Tetragonal Cd3Mn2SeTe4 from first principles

This crystal was derived from Cd3Zn2SeTe4 (I-4m2; itself made from CdTe by substitution) by replacing Zn by Mn.

Our DFT code relaxed the cell in r2SCAN, with our DFT code's soft PAW datasets, plane waves to 500 eV, Gaussian smearing of 0.02 eV. That geometry also served for the hybrid HSE06 (VASP).

Computing times, on virtual CPUs of a shared AMD EPYC server
Method | k-points | One run
r2SCAN (our DFT code) | 5×5×5 | 1.9 min on 2 CPUs
r2SCAN+rVV10 (our DFT code) | 5×5×5 | 84 s on 2 CPUs
HSE06 (VASP) | 3×3×3 | not given
CAM-B3LYP (our DFT code) | 4×4×4 | 2.4 min on 8 CPUs
PBEsol+DMFT (w2dynamics) | 8×8×8 | not given
One run is the wall time to compute the 10-atom cell from scratch, at fixed geometry with those k-points, plus any analysis of its bands, orbitals and charges, which differs between methods. Semilocal runs correct the energies, forces and stresses of CAM-B3LYP (our DFT code) for a coarse k-mesh, and a single run's time leaves them out. DMFT's k-points and times are for primitive cells, which can have fewer atoms, and one run covers its bands and all the iterations of its loop.

Spin-orbit coupling is left out of the properties listed below, though the crystal holds Te. The formation energy's elemental references include antiferromagnetic fcc Mn. Bulk Cd3Mn2SeTe4 was computed with parallel spins. At its relaxed geometry under PBEsol, the lower of two antiparallel starts ends about 165 meV per magnetic atom lower, so the moment, gap and stability given are not the ground state's.

The crystal is tetragonal (I-4m2). Its primitive cell in POSCAR format:
Cd3Mn2SeTe4
1.0
0 -4.5452 0
-4.5452 0 0
2.2726 -2.2726 -15.74
Mn Se Cd Te
2 1 3 4
Direct
0.2903 0.7097 0.4194
0.7097 0.2903 0.5806
0.25 0.25 0.5
0.8932 0.1068 0.2136
0.1068 0.8932 0.7864
0.5 0.5 0
0.6605 0.8395 0.679
0.0534 0.4466 0.8932
0.4466 0.0534 0.1068
0.8395 0.6605 0.321

Property | Method and value
Band gap (eV) | r2SCAN gives 0.96, HSE06 gives 1.48
Formation energy (eV/atom) | r2SCAN gives −0.623
Spin moment per atom (μB) | r2SCAN gives 1.00, HSE06 gives 1.00
Volume per atom (Å³) | r2SCAN gives 32.52

In r2SCAN the valence edge is mainly Te p and Se p; the conduction edge is mainly Cd s, Te s and Mn s. CAM-B3LYP typically makes a semiconductor's gap 2.5 eV too wide. The hybrid CAM-B3LYP in our DFT code disagrees on the band gap, giving 3.90 eV. PBEsol in our DFT code disagrees on the formation energy, giving −0.226 eV/atom. Dynamical mean-field theory (PBEsol+DMFT in w2dynamics; U = 6 eV and J = 0.76 eV on Mn d; a static U of 3 eV on Se p and 2 eV on Te p) describes the paramagnet at 600 K. Such results depend on U and J, and a gap is typically 0.6 eV off. The paramagnet is an insulator, whose gap is set by a wide band with few states. It has a gap of about 1.3 eV and unscreened d moments of up to 4.8 μB.

At 0 K, r2SCAN finds no imaginary vibration at the zone centre.